Computed properties of Zr2TiTe6 (R-3)

This crystal was derived from Hf2TiTe6 (R-3; itself made from HfTe2 by substitution) by replacing Hf by Zr.

The geometry is from r2SCAN+rVV10 (our DFT code, 500 eV cutoff) under symmetry constraints. Single-point runs followed with LDA+SOC (VASP) and LDA (VASP). Values from rVV10 (our DFT code) follow a separate relaxation.

Computing times, on virtual CPUs of a shared AMD EPYC server
Method | k-points | One run
r2SCAN+rVV10 (our DFT code) | 6×6×6 | 1.7 min on 1 CPU
rVV10 (our DFT code) | 6×6×6 | 59 s on 1 CPU
LDA+SOC (VASP) | 6×6×6 | not given
LDA (VASP) | 6×6×6 | not given
mBEEF (VASP) | 6×6×6 | not given
r2SCAN (VASP) | 6×6×6 | not given
HSE06 (our DFT code) | 3×3×3 | 44 s on 2 CPUs
PBEsol+DMFT (w2dynamics) | 6×6×6 | not given
One run is the wall time to compute the 9-atom cell from scratch, at fixed geometry with those k-points, plus any analysis of its bands, orbitals and charges, which differs between methods. DMFT's k-points and times are for primitive cells, which can have fewer atoms, and one run covers its bands and all the iterations of its loop.

The density of states is a broadened average over interpolated bands, and can be 20% or more from the value at the Fermi level itself.

The crystal is trigonal (R-3). Its primitive cell in extended XYZ format, in Å:
9
Lattice="3.4004 1.9632 6.6862 -3.4004 1.9632 6.6862 0 -3.9265 6.6862" pbc="T T T"
Ti 0 0 0
Te 1.095 -2.025 8.431
Te -1.095 2.025 11.628
Te 1.206 1.96 8.431
Te 2.301 -0.064 11.628
Te -2.301 0.064 8.431
Te -1.206 -1.96 11.628
Zr 0 0 6.683
Zr 0 0 13.376

At 0 K, r2SCAN+rVV10 finds no imaginary vibration at the zone centre.

Property | Method and value
Formation energy (eV/atom) | r2SCAN+rVV10 gives −0.975, rVV10 gives −0.767
Volume per atom (Å³) | r2SCAN+rVV10 gives 29.76, rVV10 gives 30.29
Bulk modulus (GPa) | rVV10 gives 31
Density of states at E_F (states/eV per atom) | r2SCAN+rVV10 gives 0.33, rVV10 gives 0.44, LDA+SOC gives 0.46, LDA gives 0.45
Shear modulus (GPa) | rVV10 gives 19
Highest phonon at Γ (cm⁻¹) | r2SCAN+rVV10 gives 233, rVV10 gives 218

It has no band gap in r2SCAN+rVV10, and the states at the Fermi level are mainly Zr d, Ti d and Te p. Dynamical mean-field theory (PBEsol+DMFT in w2dynamics; U = 3.7 eV and J = 0.57 eV on Ti d; a static U of 2 eV on Te p) describes the paramagnet at 600 K. Such results depend on U and J, and some true Mott insulators stay metals. The paramagnet is a Fermi liquid. It has a mass enhancement of 1.1 and no large unscreened d moment.